Computed properties of LiZrPtGa (F-43m)

The starting structure is a calculated one from the Open Quantum Materials Database.

Structure relaxed by r2SCAN in the program VASP. Also run on that structure: the hybrid HSE06 (VASP).

Computing times, on virtual CPUs of a shared Intel Xeon server
Method | k-points | One run
r2SCAN (VASP) | 8×8×8 | not given
SCAN (GPAW) | 8×8×8 | 64 s on 2 CPUs
TASK (GPAW) | 8×8×8 | 50 s on 2 CPUs
M05 (VASP) | 5×5×5 | not given
HSE06 (VASP) | 5×5×5 | not given
RPA@r2SCAN (VASP) | n/a | not given
One run is the wall time to compute the 4-atom cell from scratch, at fixed geometry with those k-points, plus any analysis of its bands, orbitals and charges, which differs between methods. The RPA's time for a cell covers about twenty starts of its program, on the primitive cell and several k-meshes, which count as one run.

Spin-orbit coupling is left out of the gap, though the crystal holds Pt. A mobility here is the drift mobility that phonons alone allow, with no impurities, defects or alloy disorder; a Hall mobility can be 0.6 to 2 times that. It is from the Boltzmann equation at the r2SCAN geometry, with bands fitted to a separate HSE06 run and spin–orbit coupling added. The phonons and couplings are PBEsol's, as the program for them takes no meta-GGA. The phonons are adjusted to match the speeds of sound and zone-centre vibrations of r2SCAN (VASP), and PBEsol's permittivity is lowered by a rule tuned to measured ones. In tests with r2SCAN the mobility was 0.7 to 1.2 times the highest measured one for the purest crystals (Si, Ge, GaAs and InP). Across 33 crystals this ratio was typically 1.3, as it was with PBEsol, and between 0.8 and 5 in four cases out of five. A change of under about 10% can be numerical. For holes, two kinds of valley lie so close in energy that HSE06's usual error could change the mobility greatly.

The crystal is cubic (F-43m). Its primitive cell in JSON:
{"lattice_angstrom": [[0.0, 3.1538, 3.1538], [3.1538, 0.0, 3.1538], [3.1538, 3.1538, 0.0]], "species": ["Li", "Ga", "Zr", "Pt"], "fractional": [[0.0, 0.0, 0.0], [0.25, 0.25, 0.25], [0.75, 0.75, 0.75], [0.5, 0.5, 0.5]]}

Band gap (eV): r2SCAN gives 1.60, HSE06 gives 1.81
Formation energy (eV/atom): r2SCAN gives −0.942
Volume per atom (Å³): r2SCAN gives 15.68
Electron mobility at 300 K (mean over directions), in cm²/(V s): r2SCAN gives 22.6

In r2SCAN the gap is indirect; the conduction edge is mainly Pt d and Zr d. M05 typically makes a semiconductor's gap 0.8 eV too wide. The hybrid M05 in the program VASP disagrees on the band gap, giving 2.28 eV.

At 0 K, r2SCAN finds no imaginary vibration at the zone centre. The RPA's numerical error is about 5 meV per atom in a crystal with a clear gap and 15 in one without, or at times three times that, so it doesn't resolve smaller differences. In RPA@r2SCAN (VASP), at the r2SCAN geometry, this crystal's formation energy from the elements is −0.885 eV/atom.